Crystal record: Ti3Br5Cl (Cm)

This crystal was modelled from TiCl2 (R3m) by replacing 83.3% of the Cl by Br in an ordered pattern.

We optimised the atoms and lattice with plane-wave HSE06+D3 in VASP, keeping the symmetry. For comparison we relaxed it with r2SCAN+D3(BJ) (VASP) and the machine-learned potential PET-OMat-S+D3(BJ).

Computing times, on virtual CPUs of a shared Intel Xeon server
Method | k-points | One run
HSE06+D3 (VASP) | 3×3×3 | not given
r2SCAN+D3(BJ) (VASP) | 5×5×4 | not given
TASK (GPAW) | 5×5×4 | 7.2 min on 6 CPUs
DD-r2SCANH (VASP) | 3×3×2 | not given
PET-OMat-S+D3(BJ) | n/a | under 1 s on 1 CPU
One run is the wall time to compute the 9-atom cell from scratch, at fixed geometry with those k-points, plus any analysis of its bands, orbitals and charges, which differs between methods. One run of DD-r2SCANH (VASP) leaves out the run for its permittivity. Semilocal runs correct the energies, forces and stresses of HSE06+D3 (VASP) for a coarse k-mesh, and a single run's time leaves them out.

The formation energy's elemental references include the Br2 molecule. HSE06+D3 (VASP): In tests on layered crystals, this functional mostly had a layer's own lattice within 1%, but put the layers 2 to 3% too far apart. The HSE06+D3 k-mesh is coarse, which can put its gap about 0.05 eV off.

data_Ti3Br5Cl
_symmetry_space_group_name_H-M 'Cm'
_symmetry_Int_Tables_number 8
_cell_length_a 5.843
_cell_length_b 10.12
_cell_length_c 7.006
_cell_angle_alpha 90
_cell_angle_beta 106
_cell_angle_gamma 90
loop_
_atom_site_label
_atom_site_fract_x
_atom_site_fract_y
_atom_site_fract_z
Br1 0.4147 0.3335 0.2456
Br2 0.4161 0 0.2518
Br3 0.2495 0.3333 0.7462
Cl1 0.2577 0 0.7715
Ti1 0.1681 0.1645 0.9973
Ti2 0.6611 0 0.9973

Ti has 5 Br at 2.57 to 2.59 and 1 Cl at 2.45 Å.

Method | Band gap (eV) | Formation energy (eV/atom) | Volume per atom (Å³) | Bulk modulus (GPa)
HSE06+D3 | 1.11 | n/a | 22.12 | n/a
r2SCAN+D3(BJ) | 0.75 | −1.533 | 22.04 | n/a
PET-OMat-S+D3(BJ) | n/a | −1.456 | 21.81 | 35

In HSE06+D3 the gap is indirect; the valence edge is mainly Ti d.

At 0 K, PET-OMat-S+D3(BJ) finds no imaginary vibration in a supercell of 72 atoms. Its HSE06+D3 energy of mixing from TiCl2 and TiBr2 in the R3m structure is +4 meV/atom.